Relaxed structures: Cu2ZnSiSe2Te2

In Cu2ZnSiSe2Te2, every Zn atom was replaced by Mg, Co or Ni. Each began in the structure of Cu2ZnSiSe2Te2, and the atoms and the lattice relaxed within its symmetry.

Cu2ZnSiSe2Te2 (C2), relaxed in r2SCAN+rVV10 (our DFT code):
{"group": "C2", "cell": {"a": 12.718, "b": 5.734, "c": 5.709, "beta": 115.89}, "sites": [["Cu", "4c", 0.2498, 0.9984, 0.2787], ["Se", "4c", 0.1236, 0.2437, 0.3832], ["Si", "2b", 0, 0.025, 0.5], ["Te", "4c", 0.1317, 0.7638, 0.8703], ["Zn", "2a", 0, 0.4855, 0]]}

Cu2ZnSiSe2Te2 (C2), relaxed in LDA (CP2K):
{"group": "C2", "cell": {"a": 12.615, "b": 5.692, "c": 5.676, "beta": 115.93}, "sites": [["Cu", "4c", 0.2498, 0.9983, 0.2801], ["Se", "4c", 0.1252, 0.2452, 0.3828], ["Si", "2b", 0, 0.0261, 0.5], ["Te", "4c", 0.1321, 0.7627, 0.8718], ["Zn", "2a", 0, 0.484, 0]]}

Cu2MgSiSe2Te2 (C2), relaxed in PBEsol (our DFT code):
{"group": "C2", "cell": {"a": 12.522, "b": 5.893, "c": 5.885, "beta": 116.7}, "sites": [["Cu", "4c", 0.2497, 0.999, 0.2748], ["Mg", "2a", 0, 0.4755, 0], ["Se", "4c", 0.1302, 0.2364, 0.4003], ["Si", "2b", 0, 0.0251, 0.5], ["Te", "4c", 0.1356, 0.7754, 0.8657]]}

Cu2MgSiSe2Te2 (C2), relaxed in r2SCAN+rVV10 (our DFT code):
{"group": "C2", "cell": {"a": 12.598, "b": 5.898, "c": 5.881, "beta": 116.62}, "sites": [["Cu", "4c", 0.2497, 0.9997, 0.2749], ["Mg", "2a", 0, 0.4759, 0], ["Se", "4c", 0.1279, 0.2362, 0.3985], ["Si", "2b", 0, 0.0247, 0.5], ["Te", "4c", 0.1341, 0.775, 0.8647]]}

Cu2CoSiSe2Te2 (C2), spin-polarized, not the ground state, relaxed in PBEsol (our DFT code):
{"group": "C2", "cell": {"a": 12.513, "b": 5.622, "c": 5.625, "beta": 115.95}, "sites": [["Co", "2a", 0, 0.476, 0], ["Cu", "4c", 0.2494, 0.0049, 0.2772], ["Se", "4c", 0.1225, 0.2577, 0.3725], ["Si", "2b", 0, 0.0244, 0.5], ["Te", "4c", 0.1266, 0.7484, 0.8837]]}

Cu2CoSiSe2Te2 (C2), spin-polarized, not the ground state, relaxed in r2SCAN+rVV10 (our DFT code):
{"group": "C2", "cell": {"a": 12.622, "b": 5.699, "c": 5.68, "beta": 116.03}, "sites": [["Co", "2a", 0, 0.4813, 0], ["Cu", "4c", 0.2497, 0.0014, 0.2785], ["Se", "4c", 0.1225, 0.2487, 0.3786], ["Si", "2b", 0, 0.0246, 0.5], ["Te", "4c", 0.1292, 0.7581, 0.8749]]}

Cu2NiSiSe2Te2 (C2), relaxed in PBEsol (our DFT code):
{"group": "C2", "cell": {"a": 12.5, "b": 5.582, "c": 5.585, "beta": 115.75}, "sites": [["Cu", "4c", 0.2498, 0.0034, 0.2795], ["Ni", "2a", 0, 0.4792, 0], ["Se", "4c", 0.1207, 0.2597, 0.3668], ["Si", "2b", 0, 0.0245, 0.5], ["Te", "4c", 0.1259, 0.7461, 0.8849]]}

Cu2NiSiSe2Te2 (C2), relaxed in r2SCAN+rVV10 (our DFT code):
{"group": "C2", "cell": {"a": 12.489, "b": 5.617, "c": 5.614, "beta": 115.85}, "sites": [["Cu", "4c", 0.2497, 0.0037, 0.2784], ["Ni", "2a", 0, 0.4794, 0], ["Se", "4c", 0.12, 0.2571, 0.3695], ["Si", "2b", 0, 0.0242, 0.5], ["Te", "4c", 0.1252, 0.7485, 0.8825]]}

Cu2NiSiSe2Te2 (C2), relaxed in LDA (CP2K):
{"group": "C2", "cell": {"a": 12.462, "b": 5.56, "c": 5.559, "beta": 115.8}, "sites": [["Cu", "4c", 0.2498, 0.0035, 0.2811], ["Ni", "2a", 0, 0.4769, 0], ["Se", "4c", 0.1203, 0.2598, 0.366], ["Si", "2b", 0, 0.0259, 0.5], ["Te", "4c", 0.1256, 0.7465, 0.8839]]}
